Relaxed structures: CaRuC

Hydrostatic pressure was applied to CaRuC. The atoms and the lattice relaxed at each pressure.

CaRuC (P4/nmm), relaxed in AM05 (VASP):
{"group": "P4/nmm", "origin": 2, "cell": {"a": 3.727, "c": 8.013}, "sites": [["C", "2c", 0.25, 0.25, 0.1093], ["Ca", "2c", 0.25, 0.25, 0.7035], ["Ru", "2a", 0.25, 0.75, 0]]}

CaRuC (P4/nmm), relaxed in r2SCAN+SOC (our DFT code):
{"group": "P4/nmm", "origin": 2, "cell": {"a": 3.754, "c": 8.103}, "sites": [["C", "2c", 0.25, 0.25, 0.1068], ["Ca", "2c", 0.25, 0.25, 0.7041], ["Ru", "2a", 0.25, 0.75, 0]]}

CaRuC (P4/nmm), at 1.5 GPa, relaxed in r2SCAN (our DFT code):
{"group": "P4/nmm", "origin": 2, "cell": {"a": 3.737, "c": 7.961}, "sites": [["C", "2c", 0.25, 0.25, 0.11], ["Ca", "2c", 0.25, 0.25, 0.7003], ["Ru", "2a", 0.25, 0.75, 0]]}

CaRuC (P4/nmm), at 1.5 GPa, relaxed in PBEsol (our DFT code):
{"group": "P4/nmm", "origin": 2, "cell": {"a": 3.716, "c": 7.815}, "sites": [["C", "2c", 0.25, 0.25, 0.1131], ["Ca", "2c", 0.25, 0.25, 0.6984], ["Ru", "2a", 0.25, 0.75, 0]]}

CaRuC (P4/nmm), at 1.5 GPa, relaxed in AM05 (VASP):
{"group": "P4/nmm", "origin": 2, "cell": {"a": 3.708, "c": 7.864}, "sites": [["C", "2c", 0.25, 0.25, 0.1135], ["Ca", "2c", 0.25, 0.25, 0.6994], ["Ru", "2a", 0.25, 0.75, 0]]}

CaRuC (P4/nmm), at 1.5 GPa, relaxed in r2SCAN+SOC (our DFT code):
{"group": "P4/nmm", "origin": 2, "cell": {"a": 3.737, "c": 7.961}, "sites": [["C", "2c", 0.25, 0.25, 0.1102], ["Ca", "2c", 0.25, 0.25, 0.7004], ["Ru", "2a", 0.25, 0.75, 0]]}

CaRuC (P4/nmm), at 1.5 GPa, relaxed in HSE06 (our DFT code):
{"group": "P4/nmm", "origin": 2, "cell": {"a": 3.752, "c": 7.933}, "sites": [["C", "2c", 0.25, 0.25, 0.1023], ["Ca", "2c", 0.25, 0.25, 0.7017], ["Ru", "2a", 0.25, 0.75, 0]]}

CaRuC (P4/nmm), at 3 GPa, relaxed in r2SCAN (our DFT code):
{"group": "P4/nmm", "origin": 2, "cell": {"a": 3.719, "c": 7.837}, "sites": [["C", "2c", 0.25, 0.25, 0.1139], ["Ca", "2c", 0.25, 0.25, 0.6971], ["Ru", "2a", 0.25, 0.75, 0]]}

CaRuC (P4/nmm), at 3 GPa, relaxed in PBEsol (our DFT code):
{"group": "P4/nmm", "origin": 2, "cell": {"a": 3.697, "c": 7.675}, "sites": [["C", "2c", 0.25, 0.25, 0.1178], ["Ca", "2c", 0.25, 0.25, 0.6947], ["Ru", "2a", 0.25, 0.75, 0]]}

CaRuC (P4/nmm), at 3 GPa, relaxed in AM05 (VASP):
{"group": "P4/nmm", "origin": 2, "cell": {"a": 3.688, "c": 7.727}, "sites": [["C", "2c", 0.25, 0.25, 0.1183], ["Ca", "2c", 0.25, 0.25, 0.6957], ["Ru", "2a", 0.25, 0.75, 0]]}

CaRuC (P4/nmm), at 3 GPa, relaxed in r2SCAN+SOC (our DFT code):
{"group": "P4/nmm", "origin": 2, "cell": {"a": 3.719, "c": 7.835}, "sites": [["C", "2c", 0.25, 0.25, 0.1139], ["Ca", "2c", 0.25, 0.25, 0.6972], ["Ru", "2a", 0.25, 0.75, 0]]}

CaRuC (P4/nmm), at 3 GPa, relaxed in HSE06 (our DFT code):
{"group": "P4/nmm", "origin": 2, "cell": {"a": 3.737, "c": 7.788}, "sites": [["C", "2c", 0.25, 0.25, 0.1058], ["Ca", "2c", 0.25, 0.25, 0.6984], ["Ru", "2a", 0.25, 0.75, 0]]}

CaRuC (P4/nmm), at 4.5 GPa, relaxed in r2SCAN (our DFT code):
{"group": "P4/nmm", "origin": 2, "cell": {"a": 3.698, "c": 7.722}, "sites": [["C", "2c", 0.25, 0.25, 0.1187], ["Ca", "2c", 0.25, 0.25, 0.6943], ["Ru", "2a", 0.25, 0.75, 0]]}

CaRuC (P4/nmm), at 4.5 GPa, relaxed in PBEsol (our DFT code):
{"group": "P4/nmm", "origin": 2, "cell": {"a": 3.679, "c": 7.544}, "sites": [["C", "2c", 0.25, 0.25, 0.1227], ["Ca", "2c", 0.25, 0.25, 0.6914], ["Ru", "2a", 0.25, 0.75, 0]]}

CaRuC (P4/nmm), at 4.5 GPa, relaxed in AM05 (VASP):
{"group": "P4/nmm", "origin": 2, "cell": {"a": 3.67, "c": 7.597}, "sites": [["C", "2c", 0.25, 0.25, 0.123], ["Ca", "2c", 0.25, 0.25, 0.6923], ["Ru", "2a", 0.25, 0.75, 0]]}

CaRuC (P4/nmm), at 4.5 GPa, relaxed in r2SCAN+SOC (our DFT code):
{"group": "P4/nmm", "origin": 2, "cell": {"a": 3.7, "c": 7.72}, "sites": [["C", "2c", 0.25, 0.25, 0.1184], ["Ca", "2c", 0.25, 0.25, 0.6943], ["Ru", "2a", 0.25, 0.75, 0]]}

CaRuC (P4/nmm), at 4.5 GPa, relaxed in HSE06 (our DFT code):
{"group": "P4/nmm", "origin": 2, "cell": {"a": 3.726, "c": 7.656}, "sites": [["C", "2c", 0.25, 0.25, 0.1088], ["Ca", "2c", 0.25, 0.25, 0.6956], ["Ru", "2a", 0.25, 0.75, 0]]}

CaRuC (P4/nmm), at 6 GPa, relaxed in r2SCAN (our DFT code):
{"group": "P4/nmm", "origin": 2, "cell": {"a": 3.681, "c": 7.606}, "sites": [["C", "2c", 0.25, 0.25, 0.1231], ["Ca", "2c", 0.25, 0.25, 0.6916], ["Ru", "2a", 0.25, 0.75, 0]]}

CaRuC (P4/nmm), at 6 GPa, relaxed in PBEsol (our DFT code):
{"group": "P4/nmm", "origin": 2, "cell": {"a": 3.665, "c": 7.414}, "sites": [["C", "2c", 0.25, 0.25, 0.127], ["Ca", "2c", 0.25, 0.25, 0.688], ["Ru", "2a", 0.25, 0.75, 0]]}

CaRuC (P4/nmm), at 6 GPa, relaxed in AM05 (VASP):
{"group": "P4/nmm", "origin": 2, "cell": {"a": 3.655, "c": 7.469}, "sites": [["C", "2c", 0.25, 0.25, 0.1274], ["Ca", "2c", 0.25, 0.25, 0.689], ["Ru", "2a", 0.25, 0.75, 0]]}

CaRuC (P4/nmm), at 6 GPa, relaxed in r2SCAN+SOC (our DFT code):
{"group": "P4/nmm", "origin": 2, "cell": {"a": 3.682, "c": 7.605}, "sites": [["C", "2c", 0.25, 0.25, 0.1229], ["Ca", "2c", 0.25, 0.25, 0.6916], ["Ru", "2a", 0.25, 0.75, 0]]}

CaRuC (P4/nmm), at 6 GPa, relaxed in HSE06 (our DFT code):
{"group": "P4/nmm", "origin": 2, "cell": {"a": 3.715, "c": 7.532}, "sites": [["C", "2c", 0.25, 0.25, 0.1117], ["Ca", "2c", 0.25, 0.25, 0.693], ["Ru", "2a", 0.25, 0.75, 0]]}
